Crystal record: BaEu2Ir4Si16 (I4/mmm)

The starting structure is that of Ba3Ir4Ge16 (I4/mmm), with the Ba on one of its sites replaced by Eu, and Ge replaced by Si.

VASP relaxed the atoms and the lattice in PBE+U, with PBE PAW potentials (Si, Ba_sv_GW, Eu, Ir), a 520 eV cutoff, Gaussian smearing of 0.1 eV, U = 6 eV on Eu f and 4×4×4 k-points along the computed cell's own vectors. The spins are collinear and spin–orbit coupling is left out, so no moment has an orbital part. An atom's moment is the part within a sphere round it, so the atoms' moments needn't add up to the cell's. In a test, a search of spin orders like the one below ended with antiparallel spins for three in four known antiferromagnets, and with parallel ones for seven in eight ferromagnets.

Computing times, on virtual CPUs of a shared server
Method | k-points | Work | Runs | Total CPU time
PBE+U (VASP) | 4×4×4 | 1 cell of 23 atoms, relaxed | 4 | 15 h
A total includes any relaxation, mostly from another method's geometry, and further runs for band edges, spin states, other properties or references, whose cells and meshes can differ.

The PBE+U formation energy is against the pure elements, each relaxed by the same method, and has no fitted corrections. In a test on known compounds, such values lay typically 0.05 eV per atom from measured enthalpies, and over 0.18 in one case of ten. It doesn't show whether the crystal is stable against other compounds.

The crystal is tetragonal, I4/mmm (No. 139), with a = 6.183 Å, c = 22.171 Å. These and the sites are of the conventional cell, and the computed one has 23 atoms.

Element | Site | Position | Spin moment in PBE+U (μB)
Si | 16m | 0.2455, 0.2455, 0.1362 | −0.01
Si | 8j | 0.2195, 1/2, 0 | 0.00
Si | 4e | 0, 0, 0.1982 | −0.01
Si | 4e | 0, 0, 0.3045 | −0.01
Ba | 2a | 0, 0, 0 | 0.00
Eu | 4d | 0, 1/2, 1/4 | 6.68
Ir | 8g | 0, 1/2, 0.0919 | −0.02

Property | Method and value
Net spin moment of the 23-atom cell | PBE+U gives 13.65 μB
Formation energy | PBE+U gives −0.423 eV/atom
Volume | PBE+U gives 18.43 Å³ per atom

In PBE+U the state given has parallel spins, and no gap or one of under 0.1 eV. Its spins started with sizes of 7 μB on Eu. The crystal was first relaxed from a start with parallel spins, and one other pattern of signs was then tried at that geometry. The first state is the one given. The other had antiparallel spins that cancel, and lay within 1 meV per atom of Eu of it, above or below. So small a difference leaves the true order open. The relaxation kept the symmetry of the atoms and their starting spins. Any distortions of under 0.02 Å were then averaged out.